Relaxed structures: TiTa2NiSi4

In TiTa2NiSi4, one Ti atom in 4 was replaced by Mo or Hf. All runs used one cell of 32 atoms, in which the atoms and the lattice relaxed.

Mo substituting for Ti in TiTa2NiSi4 (Pmm2), 1 in 4, relaxed in PBEsol:
{"group": "Fmm2", "cell": {"a": 13.376, "b": 14.91, "c": 9.16}, "sites": [["Mo", "4a", 0, 0, 0.8757], ["Ni", "8b", 0.25, 0.25, 0.3738], ["Ni", "8c", 0, 0.2481, 0.3739], ["Si", "8c", 0, 0.1278, 0.692], ["Si", "8c", 0, 0.1292, 0.1975], ["Si", "16e", 0.1222, 0.135, 0.909], ["Si", "16e", 0.1264, 0.1345, 0.409], ["Si", "16e", 0.25, 0.1284, 0.1948], ["Ta", "8d", 0.1238, 0, 0.1219], ["Ta", "8d", 0.1261, 0, 0.6213], ["Ta", "16e", 0.1251, 0.2497, 0.6215], ["Ti", "4a", 0, 0, 0.3795], ["Ti", "8d", 0.2488, 0, 0.8793]]}

Mo substituting for Ti in TiTa2NiSi4 (Pmm2), 1 in 4, relaxed in r2SCAN:
{"group": "Fmm2", "cell": {"a": 13.536, "b": 14.858, "c": 9.188}, "sites": [["Mo", "4a", 0, 0, 0.8779], ["Ni", "8b", 0.25, 0.25, 0.3741], ["Ni", "8c", 0, 0.2476, 0.3744], ["Si", "8c", 0, 0.1281, 0.6942], ["Si", "8c", 0, 0.1297, 0.1986], ["Si", "16e", 0.1218, 0.1359, 0.9055], ["Si", "16e", 0.1266, 0.135, 0.4045], ["Si", "16e", 0.2499, 0.1287, 0.6963], ["Ta", "8d", 0.1235, 0, 0.1243], ["Ta", "8d", 0.1261, 0, 0.6234], ["Ta", "16e", 0.1251, 0.2495, 0.6215], ["Ti", "4a", 0, 0, 0.3819], ["Ti", "8d", 0.2487, 0, 0.8816]]}

Mo substituting for Ti in TiTa2NiSi4 (Pmm2), 1 in 4, relaxed in HSE06:
{"group": "Fmm2", "cell": {"a": 13.22, "b": 15.006, "c": 9.316}, "sites": [["Mo", "4a", 0, 0, 0.8708], ["Ni", "8b", 0.25, 0.25, 0.3727], ["Ni", "8c", 0, 0.2483, 0.3725], ["Si", "8c", 0, 0.1283, 0.6945], ["Si", "8c", 0, 0.1296, 0.201], ["Si", "16e", 0.1219, 0.1348, 0.9115], ["Si", "16e", 0.127, 0.1352, 0.4122], ["Si", "16e", 0.2499, 0.1289, 0.6977], ["Ta", "8d", 0.1237, 0, 0.1179], ["Ta", "8d", 0.1261, 0, 0.6187], ["Ta", "16e", 0.125, 0.2497, 0.6193], ["Ti", "4a", 0, 0, 0.3751], ["Ti", "8d", 0.2497, 0, 0.3744]]}

Hf substituting for Ti in TiTa2NiSi4 (Pmm2), 1 in 4, relaxed in PBEsol:
{"group": "Fmm2", "cell": {"a": 13.822, "b": 14.641, "c": 9.124}, "sites": [["Hf", "4a", 0, 0, 0.8938], ["Ni", "8b", 0.25, 0.25, 0.374], ["Ni", "8c", 0, 0.2389, 0.8735], ["Si", "8c", 0, 0.128, 0.6789], ["Si", "8c", 0, 0.1292, 0.199], ["Si", "16e", 0.123, 0.1365, 0.4021], ["Si", "16e", 0.1311, 0.1368, 0.9019], ["Si", "16e", 0.249, 0.1289, 0.6911], ["Ta", "8d", 0.1254, 0, 0.6269], ["Ta", "8d", 0.1277, 0, 0.1404], ["Ta", "16e", 0.1251, 0.2491, 0.1214], ["Ti", "4a", 0, 0, 0.3899], ["Ti", "8d", 0.2498, 0, 0.8884]]}

Hf substituting for Ti in TiTa2NiSi4 (Pmm2), 1 in 4, relaxed in r2SCAN (doubtful: it relaxed to a cell whose proportions differ from the given one's by over 8%):
{"group": "Fmm2", "cell": {"a": 13.708, "b": 14.603, "c": 9.332}, "sites": [["Hf", "4a", 0, 0, 0.3254], ["Ni", "8b", 0.25, 0.25, 0.3798], ["Ni", "8d", 0.2492, 0, 0.3804], ["Si", "8d", 0.1275, 0, 0.0533], ["Si", "8d", 0.1303, 0, 0.5668], ["Si", "16e", 0.131, 0.2492, 0.5633], ["Si", "16e", 0.1376, 0.1263, 0.8633], ["Si", "16e", 0.1429, 0.1262, 0.3776], ["Ta", "8c", 0, 0.1255, 0.5893], ["Ta", "8c", 0, 0.1278, 0.077], ["Ta", "16e", 0.2475, 0.1234, 0.1382], ["Ti", "4a", 0, 0, 0.831], ["Ti", "8c", 0, 0.2467, 0.3343]]}

Hf substituting for Ti in TiTa2NiSi4 (Pmm2), 1 in 4, relaxed in HSE06:
{"group": "Fmm2", "cell": {"a": 13.793, "b": 14.677, "c": 9.237}, "sites": [["Hf", "4a", 0, 0, 0.8947], ["Ni", "8b", 0.25, 0.25, 0.3721], ["Ni", "8c", 0, 0.2375, 0.8711], ["Si", "8c", 0, 0.1282, 0.6799], ["Si", "8c", 0, 0.1302, 0.2045], ["Si", "16e", 0.1233, 0.1362, 0.4044], ["Si", "16e", 0.1321, 0.1375, 0.9008], ["Si", "16e", 0.249, 0.1298, 0.6921], ["Ta", "8d", 0.1254, 0, 0.6253], ["Ta", "8d", 0.1282, 0, 0.1433], ["Ta", "16e", 0.1249, 0.2488, 0.1189], ["Ti", "4a", 0, 0, 0.3882], ["Ti", "8d", 0.2497, 0, 0.886]]}
